Relaxed structures: Ca3Cu2O4Br2

The amount of Cl in Ca3Cu2O4Br2 was varied, by putting it in place of one Br atom in cells of 55 and 22 atoms. In each cell the atoms and the lattice relaxed.

Ca3Cu2O4Br2 (I4/mmm), relaxed in r2SCAN+D3(BJ):
{"group": "I4/mmm", "cell": {"a": 3.832, "c": 23.394}, "sites": [["Br", "4e", 0, 0, 0.3076], ["Ca", "2a", 0, 0, 0], ["Ca", "4e", 0, 0, 0.1328], ["Cu", "4e", 0, 0, 0.435], ["O", "8g", 0, 0.5, 0.0675]]}

Ca3Cu2O4Br2 (I4/mmm), relaxed in rVV10:
{"group": "I4/mmm", "cell": {"a": 3.893, "c": 23.549}, "sites": [["Br", "4e", 0, 0, 0.3059], ["Ca", "2a", 0, 0, 0], ["Ca", "4e", 0, 0, 0.1341], ["Cu", "4e", 0, 0, 0.4352], ["O", "8g", 0, 0.5, 0.0682]]}

Ca3Cu2O4Br2 (I4/mmm), relaxed in HSE06+D3(BJ):
{"group": "I4/mmm", "cell": {"a": 3.819, "c": 22.743}, "sites": [["Br", "4e", 0, 0, 0.3043], ["Ca", "2a", 0, 0, 0], ["Ca", "4e", 0, 0, 0.1354], ["Cu", "4e", 0, 0, 0.4328], ["O", "8g", 0, 0.5, 0.0687]]}

Cl substituting for Br in Ca3Cu2O4Br2 (I4/mmm), 10% Cl, relaxed in r2SCAN+D3(BJ):
{"group": "I4", "cell": {"a": 8.562, "c": 23.25}, "sites": [["Br", "2a", 0, 0, 0.4935], ["Br", "8c", 0.0994, 0.2984, 0.9938], ["Br", "8c", 0.1015, 0.3008, 0.6064], ["Ca", "2a", 0, 0, 0.666], ["Ca", "2a", 0, 0, 0.7996], ["Ca", "2a", 0, 0, 0.9332], ["Ca", "8c", 0.099, 0.2976, 0.1659], ["Ca", "8c", 0.0999, 0.3001, 0.4336], ["Ca", "8c", 0.1001, 0.3002, 0.2998], ["Cl", "2a", 0, 0, 0.114], ["Cu", "2a", 0, 0, 0.2352], ["Cu", "2a", 0, 0, 0.3652], ["Cu", "8c", 0.0998, 0.3, 0.7344], ["Cu", "8c", 0.1, 0.3, 0.8652], ["O", "4b", 0, 0.5, 0.2317], ["O", "4b", 0, 0.5, 0.3681], ["O", "8c", 0.1, 0.7999, 0.8676], ["O", "8c", 0.1, 0.7999, 0.2321], ["O", "8c", 0.1, 0.8, 0.368], ["O", "8c", 0.1002, 0.8, 0.7316]]}

Cl substituting for Br in Ca3Cu2O4Br2 (I4/mmm), 10% Cl, relaxed in rVV10:
{"group": "I4", "cell": {"a": 8.697, "c": 23.42}, "sites": [["Br", "2a", 0, 0, 0.4951], ["Br", "8c", 0.0993, 0.2982, 0.9954], ["Br", "8c", 0.1015, 0.3007, 0.6048], ["Ca", "2a", 0, 0, 0.6648], ["Ca", "2a", 0, 0, 0.7996], ["Ca", "2a", 0, 0, 0.9345], ["Ca", "8c", 0.0989, 0.2972, 0.1645], ["Ca", "8c", 0.0999, 0.3001, 0.4349], ["Ca", "8c", 0.1002, 0.3003, 0.2998], ["Cl", "2a", 0, 0, 0.1123], ["Cu", "2a", 0, 0, 0.2356], ["Cu", "2a", 0, 0, 0.365], ["Cu", "8c", 0.0997, 0.3001, 0.7346], ["Cu", "8c", 0.1001, 0.3, 0.865], ["O", "4b", 0, 0.5, 0.231], ["O", "4b", 0, 0.5, 0.3688], ["O", "8c", 0.1, 0.7999, 0.2314], ["O", "8c", 0.1, 0.7999, 0.8684], ["O", "8c", 0.1, 0.7999, 0.3688], ["O", "8c", 0.1002, 0.7999, 0.7309]]}

Cl substituting for Br in Ca3Cu2O4Br2 (I4/mmm), 10% Cl, relaxed in HSE06+D3(BJ):
{"group": "I4", "cell": {"a": 8.536, "c": 22.618}, "sites": [["Br", "2a", 0, 0, 0.4966], ["Br", "8c", 0.0992, 0.2979, 0.997], ["Br", "8c", 0.1007, 0.3005, 0.6033], ["Ca", "2a", 0, 0, 0.6635], ["Ca", "2a", 0, 0, 0.7996], ["Ca", "2a", 0, 0, 0.9358], ["Ca", "8c", 0.099, 0.2974, 0.1632], ["Ca", "8c", 0.0999, 0.3001, 0.4362], ["Ca", "8c", 0.1002, 0.3003, 0.2998], ["Cl", "2a", 0, 0, 0.11], ["Cu", "2a", 0, 0, 0.2328], ["Cu", "2a", 0, 0, 0.3676], ["Cu", "8c", 0.0997, 0.3001, 0.732], ["Cu", "8c", 0.1, 0.3, 0.8675], ["O", "4b", 0, 0.5, 0.2306], ["O", "4b", 0, 0.5, 0.3693], ["O", "8c", 0.1, 0.7999, 0.2309], ["O", "8c", 0.1, 0.7999, 0.8688], ["O", "8c", 0.1, 0.7999, 0.3692], ["O", "8c", 0.1002, 0.7999, 0.7305]]}

Cl substituting for Br in Ca3Cu2O4Br2 (I4/mmm), 25% Cl, relaxed in r2SCAN+D3(BJ):
22
Lattice="-3.8267 3.8267 0 -3.8267 -3.8267 0 -1.9133 -1.9133 11.4932" pbc="T T T"
Cu -5.74 -1.913 1.508
Cu -1.913 -1.913 1.507
O -3.827 -1.913 1.575
O -5.74 0 1.575
O -1.913 0 1.575
O -3.827 1.913 1.575
Ca -3.827 -3.827 3.099
Ca -3.827 0 3.101
Br -5.74 -1.913 4.503
Br -1.913 -1.913 4.503
Br -3.827 0 7.001
Cl -3.827 -3.827 7.167
Ca -5.74 -1.913 8.361
Ca -1.913 -1.913 8.36
O -5.741 -3.827 9.903
O -7.653 -1.915 9.903
O -3.827 -1.912 9.903
O -5.739 0 9.903
Cu -3.827 -3.827 9.969
Cu -3.827 0 9.972
Ca -5.74 -1.913 11.479
Ca -1.913 -1.913 11.479

Cl substituting for Br in Ca3Cu2O4Br2 (I4/mmm), 25% Cl, relaxed in rVV10:
22
Lattice="-3.8868 3.8868 0 -3.8868 -3.8868 0 -1.9434 -1.9434 11.5706" pbc="T T T"
Cu -5.83 -1.943 1.512
Cu -1.943 -1.943 1.511
O -3.887 -1.944 1.604
O -5.83 0 1.604
O -1.943 0 1.604
O -3.887 1.944 1.604
Ca -3.887 -3.887 3.15
Ca -3.887 0 3.151
Br -5.83 -1.943 4.573
Br -1.943 -1.943 4.573
Br -3.887 0 7.014
Cl -3.887 -3.887 7.178
Ca -5.83 -1.943 8.383
Ca -1.943 -1.943 8.382
O -5.831 -3.887 9.952
Cu -3.887 -3.887 10.043
O -7.774 -1.944 9.952
O -3.887 -1.942 9.952
O -5.829 0 9.952
Cu -3.887 0 10.045
Ca -5.83 -1.943 11.555
Ca -1.943 -1.943 11.554

Cl substituting for Br in Ca3Cu2O4Br2 (I4/mmm), 25% Cl, relaxed in HSE06+D3(BJ):
22
Lattice="-3.8157 3.8157 0 -3.8157 -3.8157 0 -1.9079 -1.9079 11.1756" pbc="T T T"
Cu -5.724 -1.908 1.521
Cu -1.908 -1.908 1.52
O -3.816 -1.908 1.56
O -5.724 0 1.56
O -1.908 0 1.56
O -3.816 1.908 1.56
Ca -3.816 -3.816 3.072
Ca -3.816 0 3.072
Br -5.724 -1.908 4.452
Br -1.908 -1.908 4.452
Br -3.816 0 6.745
Cl -3.816 -3.816 6.883
Ca -5.724 -1.908 8.069
Ca -1.908 -1.908 8.069
O -5.724 -3.816 9.603
Cu -3.816 -3.816 9.639
O -7.631 -1.908 9.603
O -3.816 -1.908 9.603
O -5.723 0 9.603
Cu -3.816 0 9.642
Ca -5.724 -1.908 11.161
Ca -1.908 -1.908 11.161
